Relaxed structures: VO2

In VO2, every V atom was replaced by Ti, Zr, Nb or Hf. Each began in the structure of VO2, and the atoms and the lattice relaxed within its symmetry.

TiO2 (P42/mnm), held on the lattice of VO2, relaxed in PBE (GPAW):
{"group": "P4_2/mnm", "cell": {"a": 4.601, "c": 2.852}, "sites": [["O", "4g", 0.1978, 0.8022, 0], ["Ti", "2b", 0, 0, 0.5]]}
